Computed properties of Ge2TeS6 (C2/m)

This crystal was built from Sn2TeSe6 (C2/m) by replacing Sn by Ge, then replacing Se by S.

Method
r2SCAN+rVV10: meta-GGA DFT (VASP), gave the structure
HSE06: hybrid DFT (VASP), at the r2SCAN+rVV10 geometry
rev-vdW-DF2: plane-wave DFT (Quantum ESPRESSO), relaxed for itself
vdW-DF3-opt2: plane-wave DFT (Quantum ESPRESSO), at the r2SCAN+rVV10 geometry

Computing times, on virtual CPUs of a shared AMD EPYC server
Method | k-points | One run
r2SCAN+rVV10 (VASP) | 8×4×8 | not given
rev-vdW-DF2 (Quantum ESPRESSO) | 8×4×8 | 3.4 min on 8 CPUs
vdW-DF3-opt2 (Quantum ESPRESSO) | 8×4×8 | 3.5 min on 6 CPUs
HSE06 (VASP) | 8×4×8 | not given
One run is the wall time to compute the 9-atom cell from scratch, at fixed geometry with those k-points, plus any analysis of its bands, orbitals and charges, which differs between methods. HSE06 (VASP) takes its exact exchange from every second k-point along each axis.

The HSE06 k-mesh misses a band edge, which was reached by a step of 0.08 eV along the r2SCAN+rVV10 bands. Spin-orbit coupling is left out of the properties listed below, though the crystal holds Te. The formation energy's elemental references include the S8 molecule. vdW-DF3-opt2 is a nonlocal van der Waals functional of the third generation, whose exchange and kernel were fitted together to molecular dimers. vdW-DF3-opt2 typically makes a semiconductor's gap 1.2 eV too narrow.

Structure
The crystal is monoclinic, C2/m (No. 12), with a = 15.376 Å, b = 3.529 Å, c = 7.369 Å, β = 104.5°. Its sites are S 4i (0.1774, 0, 0.117), 4i (0.1698, 0, 0.569), 4i (0.5078, 0, 0.269); Ge 4i (0.3299, 0, 0.659); Te 2a (0, 0, 0). Ge has 6 S at 2.38 to 2.44 Å; Te has 6 S at 2.64 to 2.65 Å.

Properties
Band gap (eV): r2SCAN+rVV10 gives 0.12, HSE06 gives 0.53, rev-vdW-DF2 gives 0.00, vdW-DF3-opt2 gives 0.00
Formation energy (eV/atom): r2SCAN+rVV10 gives −0.202, rev-vdW-DF2 gives −0.204
Volume per atom (Å³): r2SCAN+rVV10 gives 21.51, rev-vdW-DF2 gives 21.66